Relaxed structures: Sr3CaN2F2

In Sr3CaN2F2, every F atom was replaced by Cl or Br. Each began in the structure of Sr3CaN2F2, and the atoms and the lattice relaxed within its symmetry.

Sr3CaN2Cl2 (R-3m), relaxed in r2SCAN:
{"group": "R-3m", "cell": {"a": 7.88, "c": 19.562}, "sites": [["Ca", "6c", 0, 0, 0.2262], ["Cl", "3b", 0, 0, 0.5], ["Cl", "9e", 0, 0.5, 0], ["N", "3a", 0, 0, 0], ["N", "9d", 0, 0.5, 0.5], ["Sr", "18h", 0.0442, 0.5221, 0.755]]}

Sr3CaN2Cl2 (R-3m), relaxed in PBEsol:
{"group": "R-3m", "cell": {"a": 7.804, "c": 19.37}, "sites": [["Ca", "6c", 0, 0, 0.2266], ["Cl", "3b", 0, 0, 0.5], ["Cl", "9e", 0, 0.5, 0], ["N", "3a", 0, 0, 0], ["N", "9d", 0, 0.5, 0.5], ["Sr", "18h", 0.0434, 0.5217, 0.755]]}

Sr3CaN2Br2 (R-3m), relaxed in PBEsol:
{"group": "R-3m", "cell": {"a": 7.976, "c": 19.735}, "sites": [["Br", "3b", 0, 0, 0.5], ["Br", "9e", 0, 0.5, 0], ["Ca", "6c", 0, 0, 0.2256], ["N", "3a", 0, 0, 0], ["N", "9d", 0, 0.5, 0.5], ["Sr", "18h", 0.0513, 0.5256, 0.7562]]}
